Hf4CNS2 (P-31m)

This crystal was modelled from Hf4CNS2 (P-3m1; itself made from Nb2SC by substitution) by rearranging the C and N atoms into a pattern of space group P-31m.

Method
PBE: plane-wave DFT (VASP), gave the structure
MACE-MPA-0: machine-learned potential, relaxed for itself

Computing times, on virtual CPUs of a shared server
Method | k-points | One run
PBE (VASP) | 7×7×3 | 2.5 min on 6 CPUs
MACE-MPA-0 | n/a | under 1 s on 1 CPU
One run is the wall time to compute the 24-atom cell from scratch, at fixed geometry with those k-points, plus any analysis of its bands, orbitals and charges, which differs between methods.

The density of states is a broadened average over interpolated bands, and can be 20% or more from the value at the Fermi level itself. The orbitals' densities at the program's own Fermi level add up to more than the PBE density of states. Two such values in three are over 10% too low, and some by half. The formation energy's elemental references include diamond-cubic C and the S8 molecule. The k-mesh alone can make changes of about 3% in the density of states, so its trend here is hardly resolved.

Structure
{"space_group": "P-31m (No. 162)", "abc_angstrom": [5.819, 5.819, 11.994], "angles": [90, 90, 120], "sites": [["C", "2c", 0.3333, 0.6667, 0], ["N", "1a", 0, 0, 0], ["N", "2d", 0.3333, 0.6667, 0.5], ["C", "1b", 0, 0, 0.5], ["S", "6k", 0, 0.3333, 0.2514], ["Hf", "6k", 0, 0.6658, 0.0999], ["Hf", "6k", 0, 0.3321, 0.5986]]}

Properties
Property | PBE | MACE-MPA-0
Formation energy (eV/atom) | −1.458 | −1.483
Volume per atom (Å³) | 14.65 | 14.71
Bulk modulus (GPa) | n/a | 172
Density of states within 0.4 eV of E_F (states/eV per atom) | 0.33 | n/a

It has no band gap in PBE, and the states at the Fermi level are mainly Hf d.

Stability
At 0 K, MACE-MPA-0 finds no imaginary vibration at the zone centre.